Trigonal B7N6Sb from first principles

B7N6Sb was derived from B7N6P (R3m; itself made from BN by substitution) by replacing P by Sb.

How was it computed?
We optimised the atoms and lattice with plane-wave r2SCAN in our DFT code, keeping the symmetry. For comparison we relaxed it with PBEsol (our DFT code).

Computing times, on virtual CPUs of a shared AMD EPYC server
Method | k-points | One run
r2SCAN (our DFT code) | 14×14×14 | 4 min on 1 CPU
PBEsol (our DFT code) | 14×14×14 | 2.4 min on 1 CPU
rSCAN (VASP) | 14×14×14 | not given
mBEEF (VASP) | 14×14×14 | not given
HSE06 (our DFT code) | 13×13×13 | 70 s on 16 CPUs
One run is the wall time to compute the 14-atom cell from scratch, at fixed geometry with those k-points, plus any analysis of its bands, orbitals and charges, which differs between methods.

An atom moved by 1.1 Å as the cell relaxed, so its bonds may not be those that it was built with. A machine-learned potential finds that this structure, once disturbed, distorts and gains at least 233 meV per atom. The density of states is a broadened average over interpolated bands, and can be 20% or more from the value at the Fermi level itself. The k-mesh alone can make changes of about 3% in the density of states, so its trend here is hardly resolved.

Where are the atoms?
data_B7N6Sb
_symmetry_space_group_name_H-M 'R3m'
_symmetry_Int_Tables_number 160
_cell_length_a 2.62
_cell_length_b 2.62
_cell_length_c 54.312
_cell_angle_alpha 90
_cell_angle_beta 90
_cell_angle_gamma 120
loop_
_atom_site_label
_atom_site_fract_x
_atom_site_fract_y
_atom_site_fract_z
B1 0 0 0.9789
B2 0 0 0.683
B3 0 0 0.4548
B4 0 0 0.1593
B5 0 0 0.8641
B6 0 0 0.569
B7 0 0 0.2739
N1 0 0 0.655
N2 0 0 0.1303
N3 0 0 0.8354
N4 0 0 0.5403
N5 0 0 0.2452
N6 0 0 0.9501
Sb1 0 0 0.4105

What is known of its stability?
At 0 K, r2SCAN finds no imaginary vibration at the zone centre, though PBEsol finds it unstable against strain.

What does the calculation predict?
Formation energy (eV/atom): r2SCAN gives −0.673, PBEsol gives −0.725
Volume per atom (Å³): r2SCAN gives 7.69, PBEsol gives 7.53
Density of states within 0.4 eV of E_F (states/eV per atom): r2SCAN gives 0.06, PBEsol gives 0.07
Highest phonon at Γ (cm⁻¹): r2SCAN gives 1252, PBEsol gives 1228

It has no band gap in r2SCAN, and the states at the Fermi level are mainly B p and B s. It has none in HSE06 either.